Computed properties of Sb4GaNAs4 (I-4)

Sb4GaNAs4 was derived from In4GaNAs4 (I-4; itself made from InAs by substitution) by replacing In by Sb.

r2SCAN: meta-GGA DFT (our DFT code), gave the structure
PBEsol: plane-wave DFT (our DFT code), relaxed for itself
PET-OMAD-S: machine-learned potential, relaxed for itself
WC: plane-wave DFT with the Wu-Cohen GGA (Quantum ESPRESSO), at the r2SCAN geometry

Computing times, on virtual CPUs of a shared AMD EPYC server
Method | k-points | One run
r2SCAN (our DFT code) | 6×6×6 | 98 s on 1 CPU
PBEsol (our DFT code) | 6×6×6 | 70 s on 1 CPU
WC (Quantum ESPRESSO) | 6×6×6 | not given
LAK (VASP) | 6×6×6 | not given
MVS (VASP) | 6×6×6 | not given
HSE06 (our DFT code) | 6×6×6 | 78 s on 8 CPUs
PET-OMAD-S | n/a | under 1 s on 1 CPU
One run is the wall time to compute the 10-atom cell from scratch, at fixed geometry with those k-points, plus any analysis of its bands, orbitals and charges, which differs between methods.

The cell's proportions changed by 43% as it relaxed. The density of states is a broadened average over interpolated bands, and can be 20% or more from the value at the Fermi level itself.

data_Sb4GaNAs4
_symmetry_space_group_name_H-M 'I-4'
_symmetry_Int_Tables_number 82
_cell_length_a 8.242
_cell_length_b 8.242
_cell_length_c 7.285
_cell_angle_alpha 90
_cell_angle_beta 90
_cell_angle_gamma 90
loop_
_atom_site_label
_atom_site_fract_x
_atom_site_fract_y
_atom_site_fract_z
N1 0 0 0.5
Ga1 0.5 0 0.25
As1 0.2602 0.0934 0.0809
Sb1 0.0732 0.2238 0.3446

Property | r2SCAN | PBEsol | PET-OMAD-S | WC
Formation energy (eV/atom) | 0.226 | 0.226 | 0.226 | n/a
Volume per atom (Å³) | 24.74 | 23.42 | 23.66 | n/a
Bulk modulus (GPa) | n/a | 48 | 44 | n/a
Density of states at E_F (states/eV per atom) | 0.09 | 0.22 | n/a | 0.16
Shear modulus (GPa) | n/a | 13 | 11 | n/a
Debye temperature from elasticity (K) | n/a | 169 | 159 | n/a
Highest phonon at Γ (cm⁻¹) | 383 | 373 | 370 | n/a

It has no band gap in r2SCAN, and the states at the Fermi level are mainly As p and Sb p. It has none in HSE06 either.

At 0 K, r2SCAN finds no imaginary vibration at the zone centre. In r2SCAN it is unstable against its elements.